Relaxed structures: Fe5CoPtNi

In Fe5CoPtNi, every Ni atom was replaced by Mn or Cu. Each began in the structure of Fe5CoPtNi, and the atoms and the lattice relaxed within its symmetry.

Fe5CoPtNi (P4/mmm), spin-polarized, relaxed in PBEsol (VASP):
{"group": "P4/mmm", "cell": {"a": 3.582, "c": 7.233}, "sites": [["Co", "1c", 0.5, 0.5, 0], ["Fe", "1b", 0, 0, 0.5], ["Fe", "4i", 0, 0.5, 0.233], ["Ni", "1a", 0, 0, 0], ["Pt", "1d", 0.5, 0.5, 0.5]]}
